Relaxed structures: Zr2Ir

Biaxial strain was applied to Zr2Ir in the (001) plane. Positive strain is tensile. The atoms and the rest of the lattice relaxed, so that the only stress is the imposed one.

Zr2Ir (I4/mcm), -0.5% biaxial strain in the (001) plane, relaxed in r2SCAN (VASP):
{"group": "I4/mcm", "cell": {"a": 6.471, "c": 5.808}, "sites": [["Ir", "4a", 0, 0, 0.25], ["Zr", "8h", 0.1738, 0.3262, 0.5]]}

Zr2Ir (I4/mcm), -0.5% biaxial strain in the (001) plane, relaxed in PBEsol (VASP):
{"group": "I4/mcm", "cell": {"a": 6.431, "c": 5.682}, "sites": [["Ir", "4a", 0, 0, 0.25], ["Zr", "8h", 0.1696, 0.3304, 0.5]]}

Zr2Ir (I4/mcm), -0.5% biaxial strain in the (001) plane, relaxed in LDA (SIESTA):
{"group": "I4/mcm", "cell": {"a": 6.386, "c": 5.617}, "sites": [["Ir", "4a", 0, 0, 0.25], ["Zr", "8h", 0.167, 0.333, 0.5]]}

Zr2Ir (I4/mcm), +0.5% biaxial strain in the (001) plane, relaxed in r2SCAN (VASP):
{"group": "I4/mcm", "cell": {"a": 6.536, "c": 5.765}, "sites": [["Ir", "4a", 0, 0, 0.25], ["Zr", "8h", 0.1739, 0.3261, 0.5]]}

Zr2Ir (I4/mcm), +0.5% biaxial strain in the (001) plane, relaxed in PBEsol (VASP):
{"group": "I4/mcm", "cell": {"a": 6.495, "c": 5.634}, "sites": [["Ir", "4a", 0, 0, 0.25], ["Zr", "8h", 0.1695, 0.3305, 0.5]]}

Zr2Ir (I4/mcm), +0.5% biaxial strain in the (001) plane, relaxed in LDA (SIESTA):
{"group": "I4/mcm", "cell": {"a": 6.45, "c": 5.568}, "sites": [["Ir", "4a", 0, 0, 0.25], ["Zr", "8h", 0.167, 0.333, 0.5]]}

Zr2Ir (I4/mcm), +1% biaxial strain in the (001) plane, relaxed in r2SCAN (VASP):
{"group": "I4/mcm", "cell": {"a": 6.569, "c": 5.744}, "sites": [["Ir", "4a", 0, 0, 0.25], ["Zr", "8h", 0.174, 0.326, 0.5]]}

Zr2Ir (I4/mcm), +1% biaxial strain in the (001) plane, relaxed in PBEsol (VASP):
{"group": "I4/mcm", "cell": {"a": 6.528, "c": 5.61}, "sites": [["Ir", "4a", 0, 0, 0.25], ["Zr", "8h", 0.1695, 0.3305, 0.5]]}

Zr2Ir (I4/mcm), +1% biaxial strain in the (001) plane, relaxed in LDA (SIESTA):
{"group": "I4/mcm", "cell": {"a": 6.482, "c": 5.543}, "sites": [["Ir", "4a", 0, 0, 0.25], ["Zr", "8h", 0.1669, 0.3331, 0.5]]}

Zr2Ir (I4/mcm), +1% biaxial strain in the (001) plane, other dimensions held, relaxed in r2SCAN (VASP):
{"group": "I4/mcm", "cell": {"a": 6.569, "c": 5.786}, "sites": [["Ir", "4a", 0, 0, 0.25], ["Zr", "8h", 0.1749, 0.3251, 0.5]]}

Zr2Ir (I4/mcm), +1% biaxial strain in the (001) plane, other dimensions held, relaxed in PBEsol (VASP):
{"group": "I4/mcm", "cell": {"a": 6.528, "c": 5.657}, "sites": [["Ir", "4a", 0, 0, 0.25], ["Zr", "8h", 0.1706, 0.3294, 0.5]]}

Zr2Ir (I4/mcm), +1% biaxial strain in the (001) plane, other dimensions held, relaxed in LDA (SIESTA):
{"group": "I4/mcm", "cell": {"a": 6.482, "c": 5.592}, "sites": [["Ir", "4a", 0, 0, 0.25], ["Zr", "8h", 0.1682, 0.3318, 0.5]]}
